Relaxed structures: TlInAs2

In TlInAs2, every In atom was replaced by Al, Ga or Au. Each began in the structure of TlInAs2, and the atoms and the lattice relaxed within its symmetry.

TlGaAs2 (P4/mmm), held on the lattice of TlInAs2, relaxed in PBEsol (GPAW):
{"group": "P4/mmm", "cell": {"a": 3.768, "c": 6.767}, "sites": [["As", "2h", 0.5, 0.5, 0.1797], ["Ga", "1a", 0, 0, 0], ["Tl", "1b", 0, 0, 0.5]]}
